Magnetic moments of CaCu2VF8 (I-4)

The starting structure is that of Li2CaHfF8 (I-4), with Hf replaced by V, and Li replaced by Cu.

VASP relaxed the atoms and the lattice in PBE+U, with PBE PAW potentials (F, Ca_pv, V_pv, Cu), a 520 eV cutoff, Gaussian smearing of 0.05 eV, U = 3.25 eV on V d and 6×6×6 k-points along the computed cell's own vectors. r2SCAN was run once at that geometry, with no U, from the same starting spins. The spins are collinear and spin–orbit coupling is left out, so no moment has an orbital part. An atom's moment is the part within a sphere round it, so the atoms' moments needn't add up to the cell's. In a test, such moments on V to Ni lay typically 0.2 to 0.4 μB from measured ordered moments. In a test, a search of spin orders like the one below ended with antiparallel spins for three in four known antiferromagnets, and with parallel ones for seven in eight ferromagnets.

Computing times, on virtual CPUs of a shared Intel Xeon server
Method | k-points | Work | Runs | Total CPU time
PBE+U (VASP) | 6×6×6 | 1 cell of 12 atoms, relaxed | 9 | 5.9 h
r2SCAN (VASP) | 6×6×6 | 1 cell of 12 atoms, fixed geometry | 1 | 99 min
A total includes any relaxation, mostly from another method's geometry, and further runs for band edges, spin states, other properties or references, whose cells and meshes can differ.

A machine-learned potential finds that the relaxed structure, once disturbed, distorts and gains about 20 meV per atom or more. In a metal, r2SCAN tends to overstate moments. The PBE+U formation energy is against the pure elements, each relaxed by the same method but with no U on V. It includes the fitted corrections of Wang et al. (2021) that the Materials Project uses: −0.462 eV for each F and −1.700 eV for each V. In a test on known compounds, such values lay typically 0.05 eV per atom from measured enthalpies, and over 0.18 in one case of ten. It doesn't show whether the crystal is stable against other compounds.

The crystal is tetragonal (I-4). Its 12-atom cell in POSCAR format:
CaCu2VF8
1.0
-2.647 2.647 5.2673
2.647 -2.647 5.2673
2.647 2.647 -5.2673
F Ca V Cu
8 1 1 2
Direct
0.4681 0.4589 0.5794
0.257 0.8003 0.8741
0.5411 0.1205 0.0092
0.1113 0.5319 0.9908
0.8795 0.8887 0.4206
0.1997 0.0739 0.4567
0.9261 0.3828 0.1259
0.6172 0.743 0.5433
0.5 0.5 0
0.25 0.75 0.5
0.75 0.25 0.5
0 0 0

Spin moments in μB, in the same order of atoms:
PBE+U: −0.02 −0.02 −0.02 −0.02 −0.02 −0.02 −0.02 −0.02 0.00 1.93 −0.43 −0.44
r2SCAN: −0.02 −0.02 −0.02 −0.02 −0.02 −0.02 −0.02 −0.02 0.00 1.91 −0.45 −0.46

Net spin moment of the 12-atom cell: PBE+U gives 1.00 μB, r2SCAN gives 1.00 μB
Formation energy: PBE+U gives −2.736 eV/atom
Volume: PBE+U gives 12.30 Å³ per atom

In PBE+U the state given has antiparallel spins that don't cancel, and no gap or one of under 0.1 eV. Its spins started with sizes of 3 μB on V and 1 μB on Cu. The crystal was first relaxed from a start with parallel spins, and two other patterns of signs were then tried at that geometry. The lower lay 3 meV per atom of Cu or V below the first state, so it was relaxed in its turn and is the one given. The first had parallel spins, with a net moment of 3.00 μB for this cell. So small a difference leaves the true order open. The relaxation kept the symmetry of the atoms and their starting spins. Any distortions of under 0.02 Å were then averaged out.